Relaxed structures: Hf2ZrS3Se3

One point defect at a time was put into Hf2ZrS3Se3: Se vacancy; Cu interstitial. The perfect cell has 27 atoms. Its lattice was held, and the atoms relaxed.

Hf2ZrS3Se3 (P31m), relaxed in r2SCAN+D3(BJ):
{"group": "P31m", "cell": {"a": 6.412, "c": 6.038}, "sites": [["Hf", "2b", "1/3", "2/3", 0.9886], ["S", "3c", 0, 0.6626, 0.7582], ["Se", "3c", 0, 0.3347, 0.2542], ["Zr", "1a", 0, 0, 0.9855]]}

A neutral Se vacancy in Hf2ZrS3Se3 (P31m), 27-atom cell, relaxed in r2SCAN+D3(BJ):
26
Lattice="-3.206 -5.5529 6.0378 6.412 0 6.0378 -3.206 5.5529 6.0378" pbc="T T T"
Zr -0.123 0.213 0.271
Se -2.154 -3.776 4.511
Se 1.075 -1.862 4.48
Se 4.347 -0.022 4.511
Se -2.174 0.083 4.505
Se 1.015 1.924 4.505
Hf 0.018 -3.696 6.1
Hf 3.192 -1.863 6.1
Zr 0.01 -0.017 6.111
Hf -3.342 1.631 6.293
Hf 0.259 3.71 6.293
S -1.125 1.948 7.416
S -1.099 -1.875 7.473
S 2.173 0.014 7.473
Se 1.08 -1.87 10.438
Se -2.223 -0.059 10.535
Se 1.163 1.896 10.535
Hf -0.001 -3.696 12.035
Hf 3.201 -1.847 12.035
Zr 0.004 -0.007 12.038
S -4.277 -0.051 13.485
S -1.071 1.855 13.518
S 2.183 3.678 13.485
S 2.059 -3.566 13.597
S -0.953 -1.878 13.612
S 2.102 -0.114 13.612

A neutral Se vacancy in Hf2ZrS3Se3 (P31m), 27-atom cell, relaxed in rVV10:
26
Lattice="-3.2391 -5.6104 6.0263 6.4783 0 6.0263 -3.2391 5.6104 6.0263" pbc="T T T"
Zr -0.124 0.215 0.274
Se 1.086 -1.881 4.441
Se -2.177 -3.816 4.468
Se 4.393 -0.023 4.468
Se -2.192 0.086 4.463
Se 1.022 1.941 4.463
Hf 0.018 -3.733 6.097
Hf 3.224 -1.882 6.097
Zr 0.013 -0.022 6.107
Hf -3.369 1.653 6.29
Hf 0.253 3.744 6.29
S -1.131 1.958 7.434
S -1.109 -1.893 7.483
S 2.194 0.014 7.483
Se 1.089 -1.886 10.387
Se -2.245 -0.061 10.484
Se 1.176 1.913 10.484
Hf -0.004 -3.736 12.011
Hf 3.238 -1.865 12.011
Zr 0.003 -0.005 12.013
S -4.326 -0.051 13.481
S -1.081 1.872 13.516
S 2.208 3.721 13.481
S 2.081 -3.604 13.594
S -0.963 -1.892 13.608
S 2.12 -0.112 13.608

A neutral Cu interstitial in Hf2ZrS3Se3 (P31m), 27-atom cell, spin-polarized, relaxed in r2SCAN+D3(BJ):
28
Lattice="-3.206 -5.5529 6.0378 6.412 0 6.0378 -3.206 5.5529 6.0378" pbc="T T T"
Se -2.167 -3.613 4.411
Se 1.025 -1.79 4.416
Se 4.218 0.066 4.41
Se 1.025 1.922 4.416
Se -2.167 3.745 4.411
Se -2.188 0.066 4.482
Hf -0.036 -3.642 6.039
Hf 3.155 -1.806 5.979
Zr -0.008 0.066 6.065
S -1.124 -1.807 7.423
S -1.124 1.939 7.423
S 2.104 0.066 7.466
Cu 4.258 0.066 8.15
Se 1.043 -1.79 10.455
Se -2.184 0.066 10.467
Se 1.043 1.922 10.455
Zr 3.192 -5.487 12.016
Hf -0.051 -3.615 12.017
Hf -3.242 -1.779 12.077
Hf 3.156 -1.813 12.087
Zr -0.044 0.066 12.092
Hf 3.156 1.945 12.087
S 2.092 -3.6 13.504
S -1.114 -1.821 13.465
S -4.305 0.066 13.462
S 2.133 0.066 13.458
S -1.114 1.953 13.465
S 2.092 3.733 13.504

A neutral Cu interstitial in Hf2ZrS3Se3 (P31m), 27-atom cell, spin-polarized, relaxed in rVV10:
28
Lattice="-3.2391 -5.6104 6.0263 6.4783 0 6.0263 -3.2391 5.6104 6.0263" pbc="T T T"
Se -2.189 -3.651 4.372
Se 1.033 -1.808 4.375
Se 4.265 0.067 4.366
Se 1.033 1.941 4.375
Se -2.189 3.785 4.372
Se -2.207 0.067 4.478
Hf -0.036 -3.681 6.037
Hf 3.186 -1.828 5.961
Zr -0.004 0.067 6.067
S -1.132 -1.826 7.437
S -1.132 1.96 7.437
S 2.109 0.067 7.472
Cu 4.3 0.067 8.113
Se 1.054 -1.804 10.402
Se -2.205 0.067 10.416
Se 1.054 1.938 10.402
Zr 3.229 -5.544 11.991
Hf -0.053 -3.649 11.987
Hf -3.275 -1.795 12.063
Hf 3.187 -1.835 12.078
Zr -0.047 0.067 12.077
Hf 3.187 1.968 12.078
S 2.121 -3.626 13.501
S -1.123 -1.838 13.463
S -4.353 0.067 13.462
S 2.148 0.067 13.46
S -1.123 1.972 13.463
S 2.121 3.759 13.501
